Crystal record: MgAg6Al (P4/mmm)

The starting structure is a calculated one from the Alexandria database (agm005737027).

Structure relaxed by r2SCAN in our DFT code. Relaxed separately: PBEsol (our DFT code) and the machine-learned potential PET-MAD-S 1.6.

Computing times, on virtual CPUs of a shared AMD EPYC server
Method | k-points | One run
r2SCAN (our DFT code) | 7×7×9 | 59 s on 1 CPU
PBEsol (our DFT code) | 7×7×9 | 30 s on 1 CPU
r2SCAN+D3(BJ) (VASP) | 7×7×9 | not given
rMS-RPBEl (VASP) | 7×7×9 | not given
HSE06 (our DFT code) | 6×6×7 | 52 s on 6 CPUs
PET-MAD-S 1.6 | n/a | under 1 s on 1 CPU
One run is the wall time to compute the 8-atom cell from scratch, at fixed geometry with those k-points, plus any analysis of its bands, orbitals and charges, which differs between methods.

The resistivity is only the part that phonons cause in a perfect, ordered crystal, by the Boltzmann equation with harmonic phonons and no thermal expansion. In tests, half of 74 compounds measured 1.1 to 2 times r2SCAN's value, or 1.2 to 2.1 times PBEsol's, in part from their defects. A quarter measured more, carbides often several times as much, and a few about a third less than was computed. The mean over directions is the inverse of the mean conductivity, and is near a polycrystal's value.

The crystal is tetragonal (P4/mmm). Its primitive cell in JSON:
{"lattice_angstrom": [[5.7644, 0.0, 0.0], [0.0, 5.7644, 0.0], [0.0, 0.0, 4.1042]], "species": ["Mg", "Al", "Ag", "Ag", "Ag", "Ag", "Ag", "Ag"], "fractional": [[0.0, 0.0, 0.0], [0.5, 0.5, 0.0], [0.0, 0.5, 0.0], [0.5, 0.0, 0.0], [0.2532, 0.2532, 0.5], [0.7468, 0.7468, 0.5], [0.7468, 0.2532, 0.5], [0.2532, 0.7468, 0.5]]}

Property | r2SCAN | PBEsol | PET-MAD-S 1.6
Formation energy (eV/atom) | −0.077 | −0.132 | −0.071
Volume per atom (Å³) | 17.05 | 16.59 | 17.16
Resistivity from phonons at 300 K (mean over directions), in μΩ cm | 5.84 | 5.51 | n/a
Bulk modulus (GPa) | n/a | 107 | 78

It has no band gap in r2SCAN. It has none in HSE06 either.

At 0 K, r2SCAN finds no imaginary vibration in a supercell of 96 atoms.